Computed properties of MoNi2 (I4/mmm)

MoNi2 was built from TaNi2 (I4/mmm) by replacing Ta by V, then replacing V by Mo.

Method
Structure relaxed by PBE in the program VASP. Relaxed separately: the machine-learned potential PET-OMat-S.

Computing times, on virtual CPUs of a shared server
Method | k-points | One run
PBE (VASP) | 13×13×13 | 72 s on 1 CPU
PET-OMat-S | n/a | under 1 s on 1 CPU
One run is the wall time to compute the 3-atom cell from scratch, at fixed geometry with those k-points, plus any analysis of its bands, orbitals and charges, which differs between methods.

A machine-learned potential finds that this structure, once disturbed, distorts and gains at least 73 meV per atom. The density of states is a broadened average over interpolated bands, and can be 20% or more from the value at the Fermi level itself. The properties listed below are for a state with no moment on Ni. The Fermi velocity is from interpolated bands, which at times puts it 10 to 20% too low.

Structure
The crystal is tetragonal (I4/mmm). Its primitive cell in extended XYZ format, in Å:
3
Lattice="-3.0916 0 0 0 3.0916 0 1.5458 -1.5458 -3.9144" pbc="T T T"
Ni -1.546 1.546 -1.346
Ni 0 0 -2.569
Mo 0 0 0

Stability
At 0 K, PET-OMat-S finds it unstable against strain.

Properties
Method | Formation energy (eV/atom) | Volume per atom (Å³) | Density of states at E_F (states/eV per atom) | Mean Fermi velocity (10⁵ m/s)
PBE | −0.009 | 12.47 | 0.79 | 1.8
PET-OMat-S | 0.000 | 12.41 | n/a | n/a

It has no band gap in PBE, and the states at the Fermi level are mainly Ni d and Mo d.